Relaxed structures: SnSi3

Films of SnSi3 with (11-20) faces were cut to different thicknesses. Hydrogen caps every broken bond. The in-plane lattice was held at the bulk's, and all atoms relaxed.

The (11-20) surface of SnSi3 (P3m1), 10.0 Å film, hydrogen-capped, relaxed in r2SCAN:
28
Lattice="6.6906 0 0 0 6.9762 0 0 0 23.8133" pbc="T T F"
H 6.595 2.109 6.313
H 0.262 4.988 6.522
H 3.05 1.738 6.894
H 3.566 5.243 6.888
Sn 6.252 1.178 7.718
Si 0.576 5.801 7.734
Si 3.677 1.122 8.105
Si 2.912 5.854 8.088
Si 0.549 2.303 9.814
Sn 6.261 4.666 9.817
Si 2.912 2.346 9.975
Si 3.652 4.636 9.978
Si 3.639 1.159 11.907
Sn 6.257 1.179 11.907
Si 0.547 5.795 11.907
Si 2.918 5.824 11.907
Si 2.912 2.346 13.838
Si 3.652 4.636 13.836
Si 0.549 2.303 14
Sn 6.261 4.666 13.996
Si 3.677 1.122 15.708
Si 2.912 5.854 15.725
Sn 6.252 1.178 16.095
Si 0.576 5.801 16.08
H 3.05 1.738 16.92
H 3.566 5.243 16.925
H 0.262 4.988 17.291
H 6.595 2.109 17.5

The (11-20) surface of SnSi3 (P3m1), 10.0 Å film, hydrogen-capped, relaxed in PBEsol:
28
Lattice="6.6633 0 0 0 6.9537 0 0 0 23.8133" pbc="T T F"
H 6.575 2.126 6.32
H 0.251 4.949 6.522
H 3.02 1.738 6.898
H 3.571 5.22 6.892
Sn 6.228 1.176 7.721
Si 0.57 5.78 7.736
Si 3.662 1.119 8.117
Si 2.901 5.833 8.099
Si 0.546 2.293 9.816
Sn 6.236 4.654 9.819
Si 2.903 2.34 9.983
Si 3.637 4.62 9.986
Si 3.623 1.153 11.907
Sn 6.23 1.177 11.907
Si 0.545 5.775 11.907
Si 2.91 5.807 11.907
Si 2.903 2.34 13.83
Si 3.637 4.62 13.828
Si 0.546 2.293 13.997
Sn 6.236 4.654 13.994
Si 3.662 1.119 15.696
Si 2.901 5.833 15.715
Sn 6.228 1.176 16.092
Si 0.57 5.78 16.077
H 3.02 1.738 16.916
H 3.571 5.22 16.921
H 0.251 4.949 17.292
H 6.575 2.126 17.493
